Crystal record: MnPdF4 (Cmmm)

MnPdF4 was built from MnNiF4 (Cmmm; itself made from MnF2 by substitution) by replacing Ni by Pd.

How was it computed?
VASP relaxed the cell in PBEsol, with PBE PAW potentials (F, Mn_pv, Pd), a 520 eV cutoff, Gaussian smearing of 0.1 eV. A copy was also relaxed with the machine-learned potential MACE-MPA-0.

Computing times, on virtual CPUs of a shared server
Method | k-points | One run
PBEsol (VASP) | 8×8×12 | 2.8 min on 2 CPUs
MACE-MPA-0 | n/a | under 1 s on 1 CPU
One run is the wall time to compute the 6-atom cell from scratch, at fixed geometry with those k-points, plus any analysis of its bands, orbitals and charges, which differs between methods.

PBEsol often misses the gap of magnetic compounds like this one. The formation energy's elemental references include antiferromagnetic fcc Mn. Bulk MnPdF4 was computed with parallel spins. At its relaxed geometry under PBEsol, one antiparallel start ends about 385 meV per magnetic atom higher, and no other order was tried.

Where are the atoms?
The crystal is orthorhombic (Cmmm). Its primitive cell in POSCAR format:
MnPdF4
1.0
-3.5138 0 3.4916
-3.5138 0 -3.4916
0 -3.2237 0
F Mn Pd
4 1 1
Direct
0.2797 0.7203 0
0.8138 0.8138 0.5
0.7203 0.2797 0
0.1862 0.1862 0.5
0 0 0
0.5 0.5 0.5

Mn has 6 F at 1.95 to 2.08 Å; Pd has 6 F at 2.21 to 2.23 Å.

What does the calculation predict?
Formation energy (eV/atom): PBEsol gives −1.699
Spin moment per atom (μB): PBEsol gives 0.50
Volume per atom (Å³): PBEsol gives 13.18, MACE-MPA-0 gives 14.35
Bulk modulus (GPa): MACE-MPA-0 gives 87

It has no band gap in PBEsol.

What is known of its stability?
At 0 K, MACE-MPA-0 finds no imaginary vibration in a supercell of 48 atoms.